Relaxed structures: Mg5ZnO6

The amount of Li in Mg5ZnO6 was varied, by putting it in place of one Mg atom (site 4 of 5) in cells of 72, 48 and 24 atoms. In each cell the atoms and the lattice relaxed.

Mg5ZnO6 (Amm2), relaxed in LDA (VASP):
{"group": "Amm2", "cell": {"a": 4.165, "b": 3.456, "c": 17.91}, "sites": [["Mg", "2a", 0, 0, 0.2222], ["Mg", "2a", 0, 0, 0.5552], ["Mg", "2a", 0, 0, 0.8894], ["Mg", "2b", 0.5, 0, 0.111], ["Mg", "2b", 0.5, 0, 0.7773], ["O", "2a", 0, 0, 0.1108], ["O", "2a", 0, 0, 0.4445], ["O", "2a", 0, 0, 0.7778], ["O", "2b", 0.5, 0, 0.2221], ["O", "2b", 0.5, 0, 0.5566], ["O", "2b", 0.5, 0, 0.8883], ["Zn", "2b", 0.5, 0, 0.445]]}

Li substituting for Mg (site 4 of 5) in Mg5ZnO6 (Amm2), 3.33% Li, relaxed in r2SCAN (our DFT code):
{"group": "Imm2", "cell": {"a": 8.391, "b": 10.457, "c": 18.059}, "sites": [["Li", "2b", 0, 0.5, 0.0569], ["Mg", "2a", 0, 0, 0.2219], ["Mg", "2a", 0, 0, 0.5561], ["Mg", "2a", 0, 0, 0.8886], ["Mg", "2b", 0, 0.5, 0.3889], ["Mg", "2b", 0, 0.5, 0.7222], ["Mg", "4c", 0.2499, 0, 0.1105], ["Mg", "4c", 0.2499, 0.5, 0.2768], ["Mg", "4d", 0, 0.1652, 0.3892], ["Mg", "4d", 0, 0.1667, 0.7214], ["Mg", "4d", 0, 0.1677, 0.0558], ["Mg", "4d", 0, 0.332, 0.5561], ["Mg", "4d", 0, 0.3333, 0.2217], ["Mg", "4d", 0, 0.3338, 0.889], ["Mg", "8e", 0.244, 0.3361, 0.11], ["Mg", "8e", 0.2499, 0.1669, 0.277], ["O", "2a", 0, 0, 0.1103], ["O", "2a", 0, 0, 0.4438], ["O", "2a", 0, 0, 0.778], ["O", "2b", 0, 0.5, 0.2784], ["O", "2b", 0, 0.5, 0.6106], ["O", "2b", 0, 0.5, 0.9418], ["O", "4c", 0.243, 0, 0.5556], ["O", "4c", 0.2499, 0.5, 0.3891], ["O", "4c", 0.25, 0, 0.2218], ["O", "4d", 0, 0.1662, 0.2783], ["O", "4d", 0, 0.1663, 0.9438], ["O", "4d", 0, 0.1677, 0.6111], ["O", "4d", 0, 0.3289, 0.1122], ["O", "4d", 0, 0.333, 0.444], ["O", "4d", 0, 0.3334, 0.7778], ["O", "8e", 0.2495, 0.3336, 0.5554], ["O", "8e", 0.2497, 0.1665, 0.7224], ["O", "8e", 0.2499, 0.1663, 0.3892], ["Zn", "4c", 0.244, 0.5, 0.9482], ["Zn", "8e", 0.25, 0.3329, 0.4453]]}

Li substituting for Mg (site 4 of 5) in Mg5ZnO6 (Amm2), 3.33% Li, relaxed in PBEsol (our DFT code):
{"group": "Imm2", "cell": {"a": 8.406, "b": 10.479, "c": 18.089}, "sites": [["Li", "2a", 0, 0, 0.0566], ["Mg", "2a", 0, 0, 0.3891], ["Mg", "2a", 0, 0, 0.7222], ["Mg", "2b", 0, 0.5, 0.2219], ["Mg", "2b", 0, 0.5, 0.5559], ["Mg", "2b", 0, 0.5, 0.8888], ["Mg", "4c", 0.2499, 0.5, 0.1104], ["Mg", "4c", 0.2499, 0, 0.2769], ["Mg", "4d", 0, 0.166, 0.8893], ["Mg", "4d", 0, 0.1667, 0.2216], ["Mg", "4d", 0, 0.168, 0.5559], ["Mg", "4d", 0, 0.3323, 0.0556], ["Mg", "4d", 0, 0.3333, 0.7214], ["Mg", "4d", 0, 0.3348, 0.3894], ["Mg", "8e", 0.2441, 0.1638, 0.1099], ["Mg", "8e", 0.25, 0.333, 0.2771], ["O", "2a", 0, 0, 0.2784], ["O", "2a", 0, 0, 0.6106], ["O", "2a", 0, 0, 0.9421], ["O", "2b", 0, 0.5, 0.1102], ["O", "2b", 0, 0.5, 0.4438], ["O", "2b", 0, 0.5, 0.7781], ["O", "4c", 0.2431, 0.5, 0.5554], ["O", "4c", 0.2499, 0, 0.3894], ["O", "4c", 0.25, 0.5, 0.2218], ["O", "4d", 0, 0.1667, 0.778], ["O", "4d", 0, 0.167, 0.4439], ["O", "4d", 0, 0.1709, 0.112], ["O", "4d", 0, 0.3323, 0.611], ["O", "4d", 0, 0.3337, 0.9437], ["O", "4d", 0, 0.3337, 0.2784], ["O", "8e", 0.2495, 0.1664, 0.5551], ["O", "8e", 0.2497, 0.3335, 0.7224], ["O", "8e", 0.2499, 0.3336, 0.3896], ["Zn", "4c", 0.244, 0, 0.9482], ["Zn", "8e", 0.25, 0.1671, 0.4453]]}

Li substituting for Mg (site 4 of 5) in Mg5ZnO6 (Amm2), 5% Li, relaxed in r2SCAN (our DFT code):
48
Lattice="-4.1877 6.9684 0 4.1877 6.9684 0 0 -1.7422 -9.0341" pbc="T T T"
Zn -2.144 3.484 -8.097
Zn 2.144 3.484 -8.097
O 0 0.008 -8.017
O 0 3.484 -8.018
Zn -2.094 6.969 -8.049
O 0 6.96 -8.017
Zn 2.094 6.969 -8.049
O 0 10.452 -7.982
Mg 0 1.757 -7.025
O -2.093 5.224 -7.039
Mg 0 5.212 -7.024
O 2.093 5.224 -7.039
O -2.094 8.713 -7.037
Mg 0 8.712 -7.025
O 2.094 8.713 -7.037
Mg 0 12.192 -7.027
O 0 1.743 -5.03
Mg -2.094 5.225 -5.002
O 0 5.225 -5.026
Mg 2.094 5.225 -5.002
Mg -2.093 8.711 -4.998
O 0 8.707 -5.028
Mg 2.093 8.711 -4.998
O 0 12.198 -5.03
Mg 0 0 -4.003
O -2.09 3.487 -4.015
Mg 0 3.481 -3.997
O 2.09 3.487 -4.015
O -2.09 6.965 -4.016
Mg 0 6.97 -3.998
O 2.09 6.965 -4.016
Mg 0 10.453 -4.005
O 0 0.047 -2.026
Mg -2.143 3.51 -1.984
O 0 3.479 -2.003
Mg 2.143 3.51 -1.984
Mg -2.143 6.943 -1.985
Mg 2.143 6.943 -1.985
O 0 6.974 -2.004
O 0 10.407 -2.027
Mg 0 1.747 -1.021
O -2.039 5.226 -0.998
Mg 0 5.226 -1.015
O 2.039 5.226 -0.998
O -2.094 8.711 -0.986
Mg 0 8.706 -1.022
O 2.094 8.711 -0.986
Li 0 12.195 -1.037

Li substituting for Mg (site 4 of 5) in Mg5ZnO6 (Amm2), 5% Li, relaxed in PBEsol (our DFT code):
48
Lattice="-4.1951 6.9822 0 4.1951 6.9822 0 0 -1.7456 -9.0499" pbc="T T T"
Zn -2.148 3.491 -8.111
Zn 2.148 3.491 -8.111
Zn -2.097 6.983 -8.063
Zn 2.097 6.983 -8.063
O 0 0.008 -8.031
O 0 3.491 -8.031
O 0 6.974 -8.031
O 0 10.473 -8.001
O -2.097 5.234 -7.057
O 2.097 5.234 -7.057
O -2.097 8.73 -7.055
O 2.097 8.73 -7.055
Mg 0 1.76 -7.041
Mg 0 5.222 -7.041
Mg 0 8.731 -7.043
Mg 0 12.216 -7.044
O 0 1.747 -5.041
Mg -2.098 5.236 -5.014
O 0 5.235 -5.036
Mg 2.098 5.236 -5.014
Mg -2.096 8.728 -5.009
O 0 8.725 -5.039
Mg 2.096 8.728 -5.009
O 0 12.222 -5.041
Mg 0 0 -4.01
O -2.094 3.494 -4.021
Mg 0 3.488 -4.003
O 2.094 3.494 -4.021
O -2.094 6.979 -4.022
Mg 0 6.984 -4.004
O 2.094 6.979 -4.022
Mg 0 10.474 -4.012
O 0 0.044 -2.027
Mg -2.147 3.517 -1.985
O 0 3.486 -2.005
Mg 2.147 3.517 -1.985
Mg -2.146 6.957 -1.985
O 0 6.987 -2.006
Mg 2.146 6.957 -1.985
O 0 10.43 -2.027
Mg 0 1.75 -1.02
O -2.044 5.237 -0.994
Mg 0 5.237 -1.013
O 2.044 5.237 -0.994
O -2.097 8.728 -0.983
Mg 0 8.724 -1.02
O 2.097 8.728 -0.983
Li 0 12.219 -1.032

Li substituting for Mg (site 4 of 5) in Mg5ZnO6 (Amm2), 10% Li, relaxed in r2SCAN (our DFT code):
24
Lattice="-4.1676 3.4827 0.0001 4.1676 3.4827 0.0001 0 -1.7416 -9.0382" pbc="T T T"
Zn -2.035 3.483 -8.098
Zn 2.035 3.483 -8.098
O 0 0 -8.018
O 0 3.483 -7.977
O -2.084 1.741 -7.052
O 2.084 1.741 -7.052
Mg 0 1.733 -7.025
Mg 0 5.233 -7.024
Mg -2.083 1.741 -4.997
O 0 1.737 -5.035
Mg 2.083 1.741 -4.997
O 0 5.228 -5.033
Mg 0 -0.002 -3.989
O -2.083 3.482 -4.018
Mg 0 3.484 -3.993
O 2.083 3.482 -4.018
O 0 0.027 -2.02
Mg -2.083 3.483 -1.969
O 0 3.455 -2.021
Mg 2.083 3.483 -1.969
Li 0 5.224 -1.072
O -2.042 1.741 -0.98
Mg 0 1.741 -1.025
O 2.042 1.741 -0.98

Li substituting for Mg (site 4 of 5) in Mg5ZnO6 (Amm2), 10% Li, relaxed in PBEsol (our DFT code):
24
Lattice="-4.1755 3.4892 0.0001 4.1755 3.4892 0.0001 0 -1.7448 -9.0537" pbc="T T T"
Zn -2.039 3.489 -8.112
Zn 2.039 3.489 -8.112
O 0 0 -8.032
O 0 3.489 -7.995
O -2.088 1.744 -7.07
O 2.088 1.744 -7.07
Mg 0 1.737 -7.042
Mg 0 5.241 -7.041
Mg -2.087 1.745 -5.008
O 0 1.741 -5.045
Mg 2.087 1.745 -5.008
O 0 5.237 -5.043
Mg 0 -0.001 -3.995
O -2.087 3.489 -4.023
Mg 0 3.49 -3.999
O 2.087 3.489 -4.023
O 0 0.024 -2.02
Mg -2.087 3.489 -1.969
O 0 3.465 -2.021
Mg 2.087 3.489 -1.969
Li 0 5.234 -1.068
O -2.047 1.745 -0.978
Mg 0 1.744 -1.024
O 2.047 1.745 -0.978

Li substituting for Mg (site 4 of 5) in Mg5ZnO6 (Amm2), 10% Li, relaxed in LDA (VASP):
24
Lattice="-4.1239 3.4512 -0.0002 4.1239 3.4512 -0.0002 0 -1.725 -8.9498" pbc="T T T"
Zn -2.015 3.451 -8.018
Zn 2.015 3.451 -8.018
O 0 0 -7.941
O 0 3.451 -7.909
O -2.062 1.726 -6.986
Mg 0 1.719 -6.961
O 2.062 1.726 -6.986
Mg 0 5.184 -6.961
O 0 1.722 -4.986
O 0 5.18 -4.986
Mg -2.061 1.726 -4.95
Mg 2.061 1.726 -4.95
O -2.061 3.452 -3.977
Mg 0 3.454 -3.953
O 2.061 3.452 -3.977
Mg 0 -0.002 -3.949
O 0 0.021 -1.993
O 0 3.431 -1.995
Mg -2.061 3.452 -1.948
Mg 2.061 3.452 -1.948
Li 0 5.178 -1.056
O -2.023 1.726 -0.972
Mg 0 1.726 -1.013
O 2.023 1.726 -0.972
